Relaxed structures: Nb3N2

Films of Nb3N2 with (10-11) faces were cut to different thicknesses. Each has the bulk's composition, and bare surfaces. The in-plane lattice was held at the bulk's, and all atoms relaxed.

The (10-11) surface of Nb3N2 (R-3c), 4.3 Å film, relaxed in r2SCAN:
10
Lattice="5.2615 0 0 -2.6308 5.4022 0 0 0 16.6877" pbc="T T F"
N 2.754 3.131 6.846
Nb 0.933 3.959 6.833
Nb 4.176 1.668 7.406
N 2.541 0.275 7.498
Nb -1.769 4.627 8.109
Nb 1.769 2.062 8.579
N 0.09 1.012 9.19
Nb 1.085 5.021 9.282
N 2.508 3.558 9.842
Nb -0.933 2.73 9.855

The (10-11) surface of Nb3N2 (R-3c), 4.3 Å film, relaxed in PBEsol:
10
Lattice="5.2309 0 0 -2.6154 5.3579 0 0 0 16.6877" pbc="T T F"
N 2.737 3.095 6.847
Nb 0.925 3.934 6.846
Nb 4.16 1.655 7.398
N 2.533 0.282 7.509
Nb -1.758 4.591 8.114
Nb 1.758 2.043 8.574
N 0.083 0.994 9.179
Nb 1.071 4.979 9.29
Nb -0.925 2.7 9.842
N 2.494 3.539 9.841

The (10-11) surface of Nb3N2 (R-3c), 6.5 Å film, relaxed in r2SCAN:
15
Lattice="5.2615 0 0 -2.6308 5.4022 0 0 0 18.8608" pbc="T T F"
Nb 0.953 3.945 6.757
N 2.707 3.035 6.889
Nb 4.193 1.672 7.377
N 2.606 0.237 7.541
Nb -1.752 4.57 8.029
Nb 1.759 2.066 8.634
N -0.009 0.949 9.013
Nb 0.931 5.017 9.43
N 2.622 3.682 9.848
Nb -0.872 2.565 10.227
Nb 0.879 0.061 10.832
N -0.025 4.395 11.32
Nb 1.562 2.959 11.484
N 0.076 1.597 11.972
Nb 3.584 0.686 12.103

The (10-11) surface of Nb3N2 (R-3c), 6.5 Å film, relaxed in PBEsol:
15
Lattice="5.2309 0 0 -2.6154 5.3579 0 0 0 18.8608" pbc="T T F"
Nb 0.941 3.92 6.766
N 2.688 3.008 6.892
Nb 4.175 1.653 7.39
N 2.59 0.242 7.547
Nb -1.743 4.531 8.041
Nb 1.751 2.041 8.634
N -0.01 0.938 9.025
Nb 0.932 4.976 9.43
N 2.605 3.655 9.836
Nb -0.864 2.552 10.227
Nb 0.872 0.062 10.819
N -0.025 4.351 11.313
Nb 1.559 2.941 11.47
N 0.072 1.585 11.969
Nb 3.557 0.673 12.095
